CaCu2Si (R-3m)

The starting structure is a calculated one from the Alexandria database (agm003191718).

Method
Structure relaxed by r2SCAN in the program VASP. Also run on that structure: the hybrid HSE06 (VASP). Relaxed separately: PBEsol (GPAW) and the machine-learned potential PET-OMat-S.

Computing times, on virtual CPUs of a shared Intel Xeon server
Method | k-points | One run
r2SCAN (VASP) | 11×11×11 | not given
r2SCAN (GPAW) | 11×11×11 | 2 min on 8 CPUs
PBEsol (GPAW) | 11×11×11 | 3.1 min on 2 CPUs
r2SCAN (VASP, second run) | 11×11×11 | not given
MS0 (VASP) | 11×11×11 | not given
HSE06 (VASP) | 10×10×10 | not given
PET-OMat-S | n/a | under 1 s on 1 CPU
One run is the wall time to compute the 4-atom cell from scratch, at fixed geometry with those k-points, plus any analysis of its bands, orbitals and charges, which differs between methods. HSE06 (VASP) takes its exact exchange from every second k-point along each axis.

The Fermi velocity is from interpolated bands, which at times puts it 10 to 20% too low. HSE06 tends to make a metal's bands too wide and its moments too large, so a GGA is often nearer to measurement. The density of states is a broadened average over interpolated bands, and can be 20% or more from the value at the Fermi level itself.

Structure
The crystal is trigonal (R-3m). Its primitive cell in POSCAR format:
CaCu2Si
1.0
-4.0879 0 0
2.044 -3.5402 0
2.044 1.1801 4.9442
Si Ca Cu
1 1 2
Direct
0 0.5 0.5
0 0 0
0.3863 0.1932 0.5795
0.6137 0.8068 0.4205

Stability
At 0 K, PBEsol finds no imaginary vibration at the zone centre.

Properties
Property | Method and value
Formation energy (eV/atom) | r2SCAN gives −0.326, PBEsol gives −0.319, PET-OMat-S gives −0.310
Volume per atom (Å³) | r2SCAN gives 17.89, PBEsol gives 17.64, PET-OMat-S gives 18.01
Bulk modulus (GPa) | PBEsol gives 73, PET-OMat-S gives 71
Density of states at E_F (states/eV per atom) | r2SCAN gives 0.32, HSE06 gives 0.24, PBEsol gives 0.34
Shear modulus (GPa) | PBEsol gives 39, PET-OMat-S gives 41
Debye temperature from elasticity (K) | PBEsol gives 372, PET-OMat-S gives 380
Highest phonon at Γ (cm⁻¹) | PBEsol gives 344, PET-OMat-S gives 338
Mean Fermi velocity (10⁵ m/s) | r2SCAN gives 7.1, HSE06 gives 8.4, PBEsol gives 6.9

It has no band gap in r2SCAN. It has none in HSE06 either.